Tetragonal CaHfO2S from first principles

This crystal was derived from SrTiO2S (P4/mmm; itself made from SrTiO3 by substitution) by replacing Sr by Ba, then replacing Ti by Hf, then replacing Ba by Ca.

How was it computed?
GPAW relaxed the cell in PBEsol, with GPAW's PBE PAW data sets, plane waves to 800 eV, Gaussian smearing of 0.02 eV. That geometry also served for G0W0@PBEsol (VASP). A copy was also relaxed with the machine-learned potential SevenNet-l3i5.

Computing times, on virtual CPUs of a shared server
Method | k-points | One run
PBEsol (GPAW) | 6×6×5 | 52 s on 2 CPUs
r2SCAN (Quantum ESPRESSO) | 6×6×5 | not given
PBE0 (VASP) | 3×3×3 | not given
G0W0@PBEsol (VASP) | 3×3×2 | not given
SevenNet-l3i5 | n/a | under 1 s on 1 CPU
One run is the wall time to compute the 5-atom cell from scratch, at fixed geometry with those k-points, plus any analysis of its bands, orbitals and charges, which differs between methods.

A machine-learned potential finds that this structure, once disturbed, distorts and gains at least 226 meV per atom. The G0W0@PBEsol k-mesh misses a band edge, which was reached by a step of 0.41 eV along the PBEsol bands. The formation energy's elemental references include the S8 molecule.

What does the calculation predict?
Property | Method and value
Band gap (eV) | PBEsol gives 2.09, G0W0@PBEsol gives 3.48
Formation energy (eV/atom) | PBEsol gives −2.682, SevenNet-l3i5 gives −2.663
Volume per atom (Å³) | PBEsol gives 16.80, SevenNet-l3i5 gives 17.21
Bulk modulus (GPa) | PBEsol gives 129, SevenNet-l3i5 gives 113
Harmonic-mean electron mass (m_e) | PBEsol gives 0.417
Shear modulus (GPa) | PBEsol gives 71, SevenNet-l3i5 gives 63

In PBEsol the gap is indirect; the valence edge is mainly O p.

What is known of its stability?
At 0 K, PBEsol finds it unstable, with imaginary vibration at the zone centre (down to 208i cm⁻¹).

Where are the atoms?
The crystal is tetragonal (P4/mmm). Its primitive cell in fractional coordinates:
a, b, c = 4.063, 4.063, 5.088 Å; α, β, γ = 90°, 90°, 90°
O 0 0.5 0.5
O 0.5 0 0.5
S 0.5 0.5 0
Hf 0.5 0.5 0.5
Ca 0 0 0